Relaxed structures: TaHfS3Te

In TaHfS3Te at 0.5 GPa, every Hf atom was replaced by Ti, Zr or Pb. Each began in the structure of TaHfS3Te, and the atoms and the lattice relaxed at 0.5 GPa within its symmetry.

TaTiS3Te (P3m1), at 0.5 GPa, relaxed in r2SCAN+D3(BJ) (VASP):
{"group": "P3m1", "cell": {"a": 3.448, "c": 12.322}, "sites": [["S", "1a", 0, 0, 0.2547], ["S", "1c", "2/3", "1/3", 0.0146], ["S", "1c", "2/3", "1/3", 0.4935], ["Ta", "1b", "1/3", "2/3", 0.1348], ["Te", "1b", "1/3", "2/3", 0.754], ["Ti", "1a", 0, 0, 0.5984]]}

TaTiS3Te (P3m1), at 0.5 GPa, relaxed in PBE+D3(BJ) (VASP):
{"group": "P3m1", "cell": {"a": 3.396, "c": 12.125}, "sites": [["S", "1a", 0, 0, 0.2589], ["S", "1c", "2/3", "1/3", 0.0091], ["S", "1c", "2/3", "1/3", 0.4893], ["Ta", "1b", "1/3", "2/3", 0.1342], ["Te", "1b", "1/3", "2/3", 0.7598], ["Ti", "1a", 0, 0, 0.5988]]}

TaZrS3Te (P3m1), at 0.5 GPa, relaxed in r2SCAN+D3(BJ) (VASP):
{"group": "P3m1", "cell": {"a": 3.558, "c": 12.422}, "sites": [["S", "1a", 0, 0, 0.2489], ["S", "1c", "2/3", "1/3", 0.0188], ["S", "1c", "2/3", "1/3", 0.4849], ["Ta", "1b", "1/3", "2/3", 0.1341], ["Te", "1b", "1/3", "2/3", 0.7632], ["Zr", "1a", 0, 0, 0.6001]]}

TaZrS3Te (P3m1), at 0.5 GPa, relaxed in PBE+D3(BJ) (VASP):
{"group": "P3m1", "cell": {"a": 3.493, "c": 12.272}, "sites": [["S", "1a", 0, 0, 0.253], ["S", "1c", "2/3", "1/3", 0.0134], ["S", "1c", "2/3", "1/3", 0.4802], ["Ta", "1b", "1/3", "2/3", 0.1335], ["Te", "1b", "1/3", "2/3", 0.7698], ["Zr", "1a", 0, 0, 0.6002]]}

TaPbS3Te (P3m1), at 0.5 GPa, relaxed in r2SCAN+D3(BJ) (VASP):
{"group": "P3m1", "cell": {"a": 3.435, "c": 14.2}, "sites": [["Pb", "1a", 0, 0, 0.5643], ["S", "1a", 0, 0, 0.2497], ["S", "1c", "2/3", "1/3", 0.0404], ["S", "1c", "2/3", "1/3", 0.4441], ["Ta", "1b", "1/3", "2/3", 0.1454], ["Te", "1b", "1/3", "2/3", 0.8061]]}

TaPbS3Te (P3m1), at 0.5 GPa, relaxed in PBE+D3(BJ) (VASP):
{"group": "P3m1", "cell": {"a": 3.404, "c": 13.786}, "sites": [["Pb", "1a", 0, 0, 0.5702], ["S", "1a", 0, 0, 0.2539], ["S", "1c", "2/3", "1/3", 0.0342], ["S", "1c", "2/3", "1/3", 0.4418], ["Ta", "1b", "1/3", "2/3", 0.1445], ["Te", "1b", "1/3", "2/3", 0.8054]]}
